Relaxed structures: Cd2ZnTe3

One point defect at a time was put into Cd2ZnTe3: Zn vacancy (site 1 of 2); Te vacancy (site 4 of 6). The perfect cell has 24 atoms. Its lattice was held, and the atoms relaxed.

A neutral Zn vacancy (site 1 of 2) in Cd2ZnTe3 (Pm), 24-atom cell, relaxed in r2SCAN:
23
Lattice="0 -9.0482 0 -7.8597 4.5241 0.0173 0.0244 -4.5241 -11.1032" pbc="T T T"
Cd -7.749 -9.048 -11.083
Te -1.314 -11.316 -10.113
Te -1.314 -6.78 -10.113
Te -5.189 -4.524 -10.053
Te -5.229 -9.048 -9.866
Cd -1.272 -11.219 -7.251
Cd -1.272 -6.877 -7.251
Zn -5.262 -4.524 -7.344
Te -6.372 -6.814 -6.634
Te -6.372 -2.234 -6.634
Te -2.837 -9.048 -6.357
Te -2.708 -4.524 -6.401
Cd -6.514 -6.774 -3.839
Cd -6.514 -2.274 -3.839
Zn -2.611 -9.048 -3.737
Zn -2.63 -4.524 -3.739
Te -0.085 -4.524 -2.869
Te -0.086 -9.048 -2.842
Te -3.826 -6.781 -2.841
Te -3.826 -2.267 -2.841
Cd -3.996 -6.696 -0.003
Cd -3.996 -2.352 -0.003
Cd -7.849 0 0.005

A neutral Zn vacancy (site 1 of 2) in Cd2ZnTe3 (Pm), 24-atom cell, relaxed in PBEsol:
23
Lattice="0 -8.9677 0 -7.7812 4.4838 0.0141 0.0199 -4.4838 -10.9945" pbc="T T T"
Te -1.305 -11.22 -10.011
Te -1.305 -6.715 -10.011
Te -5.138 -4.484 -9.954
Te -5.181 -8.968 -9.704
Zn -5.221 -4.484 -7.264
Cd -1.253 -11.107 -7.172
Cd -1.253 -6.828 -7.172
Te -6.29 -6.793 -6.595
Te -6.29 -2.174 -6.595
Te -2.853 -8.968 -6.319
Te -2.677 -4.484 -6.347
Cd -6.453 -6.716 -3.82
Cd -6.453 -2.252 -3.82
Zn -2.593 -8.968 -3.711
Zn -2.608 -4.484 -3.704
Te -0.081 -8.968 -2.822
Te -3.795 -6.72 -2.81
Te -0.082 -4.484 -2.84
Te -3.795 -2.247 -2.81
Cd -3.964 -6.623 0.002
Cd -7.678 -4.484 0.014
Cd -3.964 -2.345 0.002
Cd -7.771 0 0.004

A neutral Te vacancy (site 4 of 6) in Cd2ZnTe3 (Pm), 24-atom cell, relaxed in r2SCAN:
23
Lattice="0 -9.0482 0 -7.8597 4.5241 0.0173 0.0244 -4.5241 -11.1032" pbc="T T T"
Cd -3.786 -6.774 -10.942
Cd -3.786 -2.275 -10.942
Te -1.069 -11.518 -10.294
Te -1.069 -6.578 -10.294
Te -5.212 -9.048 -10.022
Te -5.222 -4.524 -9.992
Cd -1.252 -6.713 -7.433
Cd -1.252 -2.335 -7.433
Zn -5.269 -4.524 -7.333
Zn -5.326 0 -7.292
Te -2.742 -9.048 -6.496
Te -2.735 -4.524 -6.381
Te -6.477 -6.725 -6.338
Te -6.477 -2.323 -6.338
Zn -3.359 0 -3.949
Zn -2.51 -4.524 -3.722
Cd -6.651 -6.325 -3.393
Cd -6.651 -2.723 -3.393
Te -7.851 0 -2.851
Te -3.832 -6.74 -2.764
Te -3.832 -2.308 -2.764
Cd -7.481 -4.524 -0.896
Cd -0.056 -4.524 -0.012

A neutral Te vacancy (site 4 of 6) in Cd2ZnTe3 (Pm), 24-atom cell, relaxed in PBEsol:
23
Lattice="0 -8.9677 0 -7.7812 4.4838 0.0141 0.0199 -4.4838 -10.9945" pbc="T T T"
Cd -3.748 -6.712 -10.836
Cd -3.748 -2.255 -10.836
Te -1.05 -11.43 -10.202
Te -1.05 -6.505 -10.202
Te -5.169 -8.968 -9.929
Te -5.179 -4.484 -9.902
Cd -1.243 -6.651 -7.364
Cd -1.243 -2.316 -7.364
Zn -5.224 -4.484 -7.264
Zn -5.29 0 -7.214
Te -2.717 -8.968 -6.457
Te -6.421 -6.662 -6.264
Te -2.712 -4.484 -6.323
Te -6.421 -2.305 -6.264
Zn -3.323 0 -3.916
Zn -2.485 -4.484 -3.681
Cd -6.587 -6.259 -3.35
Cd -6.587 -2.709 -3.35
Te -7.761 0 -2.829
Te -3.799 -6.672 -2.732
Te -3.799 -2.296 -2.732
Cd -7.396 -4.484 -0.901
Cd -0.06 -4.484 -0.016
